Monoclinic Pb3SnSe2S2 from first principles

This crystal was modelled from Pb3SnS4 (C2/m; itself made from PbS by substitution) by replacing 50% of the S by Se in an ordered pattern.

The geometry is from r2SCAN (our DFT code, 500 eV cutoff) under symmetry constraints. Single-point runs followed with the hybrid HSE06 (PySCF). Values from PBEsol (our DFT code) and the machine-learned potential PET-OMat-S follow a separate relaxation.

Computing times, on virtual CPUs of a shared AMD EPYC server
Method | k-points | One run
r2SCAN (our DFT code) | 6×6×3 | 59 s on 1 CPU
r2SCAN (VASP) | 6×6×3 | not given
PBEsol (our DFT code) | 6×6×3 | 32 s on 1 CPU
r2SCAN+rVV10 (our DFT code) | 6×6×3 | 46 s on 1 CPU
HSE06 (PySCF) | 3×3×2 | not given
HISS (our DFT code) | 4×4×2 | 1.7 min on 1 CPU
PET-OMat-S | n/a | under 1 s on 1 CPU
One run is the wall time to compute the 8-atom cell from scratch, at fixed geometry with those k-points, plus any analysis of its bands, orbitals and charges, which differs between methods. Semilocal runs correct the energies, forces and stresses of HISS (our DFT code) for a coarse k-mesh, and a single run's time leaves them out.

Spin-orbit coupling is left out of the properties listed below, though the crystal holds Pb. The formation energy's elemental references include the S8 molecule.

Property | r2SCAN | HSE06 | PBEsol | PET-OMat-S
Band gap (eV) | 0.34 | 0.58 | 0.00 | n/a
Formation energy (eV/atom) | −0.608 | n/a | −0.520 | −0.518
Volume per atom (Å³) | 27.49 | n/a | 26.45 | 27.99
Bulk modulus (GPa) | n/a | n/a | 56 | 48
Shear modulus (GPa) | n/a | n/a | 31 | 24
Debye temperature from elasticity (K) | n/a | n/a | 224 | 200

In r2SCAN the gap is direct.

The polar vibrations of monochalcogenides of Ge, Sn or Pb are sensitive to the pseudopotential, the basis and, with a narrow gap or none, the k-mesh. Under one functional, two programs can differ on them by tens of cm⁻¹, and even on whether the cell is stable, so a difference between methods needn't come from the functional. At 0 K, r2SCAN finds it unstable, with imaginary vibration at the zone centre (down to 63i cm⁻¹), though PBEsol finds no imaginary vibration at the zone centre. Its r2SCAN energy of mixing from Pb3SnS4 and Pb3SnSe4 in the C2/m structure is +7 meV/atom.

The crystal is monoclinic, C2/m (No. 12), with a = 14.166 Å, b = 4.270 Å, c = 7.384 Å, β = 100.0°. Its sites are Se 4i (0.1279, 0, 0.870); S 4i (0.6182, 0, 0.379); Sn 2c (0, 0, 1/2); Pb 4i (0.2446, 0, 0.261), 2b (0, 1/2, 0). Sn has 4 S at 2.95 and 2 Se at 3.01 Å.